HfTi3Cu2 (P4mm)

The starting structure is a calculated one from the Open Quantum Materials Database.

Structure relaxed by r2SCAN in our DFT code. Also run on that structure: the hybrid HSE06 (our DFT code). Relaxed separately: PBEsol (our DFT code) and the machine-learned potential MACE-MPA-0.

Computing times, on virtual CPUs of a shared AMD EPYC server
Method | k-points | One run
r2SCAN (our DFT code) | 13×13×4 | 82 s on 1 CPU
r2SCAN (VASP) | 13×13×4 | not given
PBEsol (our DFT code) | 13×13×4 | 54 s on 1 CPU
r2SCAN+SOC (our DFT code) | 13×13×4 | 4.2 min on 2 CPUs
HSE06 (our DFT code) | 12×12×4 | 80 s on 8 CPUs
HISS (our DFT code) | 12×12×4 | 69 s on 8 CPUs
MACE-MPA-0 | n/a | under 1 s on 1 CPU
One run is the wall time to compute the 6-atom cell from scratch, at fixed geometry with those k-points, plus any analysis of its bands, orbitals and charges, which differs between methods.

HSE06 tends to make a metal's bands too wide and its moments too large, so a GGA is often nearer to measurement. The density of states is a broadened average over interpolated bands, and can be 20% or more from the value at the Fermi level itself.

Formation energy (eV/atom): r2SCAN gives −0.120, PBEsol gives −0.121, MACE-MPA-0 gives −0.109
Volume per atom (Å³): r2SCAN gives 16.02, PBEsol gives 15.64, MACE-MPA-0 gives 16.19
Bulk modulus (GPa): PBEsol gives 135, MACE-MPA-0 gives 126
Density of states at E_F (states/eV per atom): r2SCAN gives 0.49, HSE06 gives 0.36, PBEsol gives 0.60
Shear modulus (GPa): PBEsol gives 57, MACE-MPA-0 gives 52
Debye temperature from elasticity (K): PBEsol gives 358, MACE-MPA-0 gives 344
Highest phonon at Γ (cm⁻¹): PBEsol gives 294, MACE-MPA-0 gives 273

It has no band gap in r2SCAN. It has none in HSE06 or HISS either.

At 0 K, PBEsol finds no imaginary vibration at the zone centre.

{"space_group": "P4mm (No. 99)", "abc_angstrom": [3.002, 3.002, 10.667], "angles": [90, 90, 90], "sites": [["Ti", "1a", 0, 0, 0.33], ["Ti", "1b", 0.5, 0.5, 0.5006], ["Ti", "1b", 0.5, 0.5, 0.8113], ["Cu", "1a", 0, 0, 0.655], ["Cu", "1b", 0.5, 0.5, 0.1817], ["Hf", "1a", 0, 0, 0.0021]]}